Relaxed structures: HfZrS2Te2

In a sheet of HfZrS2Te2, one S atom in 12 (next to 2 Hf and 1 Zr) was replaced by P, Cl or As. All runs used one cell of 36 atoms, in which the atoms and the in-plane lattice relaxed.

A sheet of HfZrS2Te2, relaxed in PBE:
36
Lattice="0 -13.1645 0 11.3733 6.5823 0 0 0 16.3201" pbc="T T F"
S 1.896 -7.721 6.534
S 5.687 -7.721 6.534
S 1.896 -1.138 6.534
S 5.687 -1.138 6.534
S 9.478 -1.138 6.534
S 9.478 5.444 6.534
S 0 -10.94 6.567
S 3.791 -10.94 6.567
S 0 -4.357 6.567
S 3.791 -4.357 6.567
S 7.582 -4.357 6.567
S 7.582 2.225 6.567
Zr 0 -6.583 7.844
Zr 3.791 -6.583 7.844
Zr 7.582 -6.583 7.844
Zr 0 -0.001 7.844
Zr 3.791 -0.001 7.844
Zr 7.582 -0.001 7.844
Hf 1.896 -9.867 7.867
Hf 5.687 -9.867 7.867
Hf 1.896 -3.284 7.867
Hf 5.687 -3.284 7.867
Hf 9.478 -3.284 7.867
Hf 9.478 3.298 7.867
Te 1.896 -12.066 9.788
Te 0 -8.773 9.795
Te 3.791 -8.773 9.795
Te 7.582 -8.773 9.795
Te 1.896 -5.483 9.788
Te 5.687 -5.483 9.788
Te 9.478 -5.483 9.788
Te 0 -2.191 9.795
Te 3.791 -2.191 9.795
Te 7.582 -2.191 9.795
Te 5.687 1.099 9.788
Te 9.478 1.099 9.788

P substituting for S (next to 2 Hf and 1 Zr) in a sheet of HfZrS2Te2, 1 in 12, relaxed in PBE:
36
Lattice="0 -13.2008 0 11.4316 6.6004 0 0 0 16.3201" pbc="T T F"
P 0 -4.377 6.475
S 0 -10.959 6.593
S 3.809 -10.973 6.602
S 1.929 -7.739 6.555
S 5.727 -7.737 6.577
S 3.83 -4.383 6.57
S 7.622 -4.372 6.602
S 1.898 -1.107 6.557
S 5.705 -1.136 6.577
S 9.502 -1.139 6.555
S 7.602 2.217 6.57
S 9.533 5.494 6.557
Zr 3.809 -6.601 7.84
Zr 0 -6.543 7.778
Hf 1.861 -3.323 7.81
Zr 0 -0.004 7.845
Zr 7.623 0 7.84
Hf 9.571 3.277 7.81
Hf 1.901 -9.883 7.882
Zr 7.634 -6.615 7.86
Hf 5.705 -3.303 7.879
Hf 9.53 -3.282 7.882
Zr 3.798 -0.014 7.86
Hf 5.726 3.297 7.879
Te 0 -8.779 9.784
Te 3.812 -8.796 9.797
Te 1.9 -5.497 9.765
Te 5.712 -5.502 9.791
Te 9.529 -5.501 9.794
Te 0 -2.206 9.775
Te 3.792 -2.214 9.783
Te 7.62 -2.195 9.797
Te 1.902 1.099 9.794
Te 5.719 1.098 9.791
Te 9.532 1.104 9.765
Te 7.639 4.387 9.783

Cl substituting for S (next to 2 Hf and 1 Zr) in a sheet of HfZrS2Te2, 1 in 12, relaxed in PBE:
36
Lattice="0 -13.2045 0 11.4634 6.6023 0 0 0 16.3201" pbc="T T F"
S 0 -11.004 6.55
S 3.823 -10.972 6.513
S 1.896 -7.734 6.548
S 5.704 -7.719 6.536
S 7.641 -4.37 6.513
S 5.76 -1.117 6.536
S 9.568 -1.132 6.548
Cl 0 -4.368 6.552
S 3.814 -4.352 6.581
S 1.925 -1.146 6.558
S 7.649 2.25 6.581
S 9.538 5.456 6.558
Hf 1.909 -9.932 7.833
Hf 5.709 -9.888 7.845
Zr 7.613 -6.565 7.834
Hf 5.755 -3.286 7.845
Hf 9.555 -3.33 7.833
Zr 3.85 0.038 7.834
Zr 0 -6.738 7.942
Zr 3.802 -6.616 7.864
Zr 0 -0.048 7.862
Zr 7.661 -0.013 7.864
Hf 2.048 -3.221 7.967
Hf 9.416 3.381 7.967
Te 0 -8.881 9.788
Te 3.812 -8.804 9.764
Te 7.584 -8.79 9.807
Te 1.888 -5.492 9.776
Te 5.746 -5.491 9.765
Te 9.538 -5.493 9.759
Te 0 -2.21 9.783
Te 3.879 -2.188 9.807
Te 7.652 -2.202 9.764
Te 1.926 1.109 9.759
Te 5.717 1.111 9.765
Te 9.575 1.11 9.776

As substituting for S (next to 2 Hf and 1 Zr) in a sheet of HfZrS2Te2, 1 in 12, relaxed in PBE:
36
Lattice="0 -13.2107 0 11.4407 6.6054 0 0 0 16.3201" pbc="T T F"
As 0 -4.383 6.327
S 0 -10.969 6.603
S 3.812 -10.981 6.61
S 1.938 -7.757 6.557
S 5.73 -7.742 6.587
S 9.535 -7.701 6.56
S 3.847 -4.386 6.573
S 7.629 -4.376 6.61
S 9.503 -1.152 6.557
S 1.906 -1.095 6.56
S 5.711 -1.136 6.587
S 7.594 2.219 6.573
Zr 0 -6.574 7.771
Zr 3.808 -6.604 7.844
Hf 1.885 -3.313 7.804
Zr 7.632 0.002 7.844
Hf 9.556 3.292 7.804
Hf 1.903 -9.896 7.893
Zr 7.635 -6.616 7.87
Hf 5.716 -3.303 7.89
Hf 9.537 -3.291 7.893
Zr 0 -0.007 7.851
Zr 3.806 -0.011 7.87
Hf 5.725 3.302 7.89
Te 0 -8.784 9.789
Te 3.813 -8.798 9.805
Te 1.892 -5.495 9.753
Te 5.713 -5.506 9.799
Te 9.538 -5.509 9.802
Te 0 -2.219 9.763
Te 3.794 -2.216 9.788
Te 7.628 -2.193 9.805
Te 1.903 1.097 9.802
Te 5.728 1.1 9.799
Te 9.549 1.11 9.753
Te 7.646 4.389 9.788
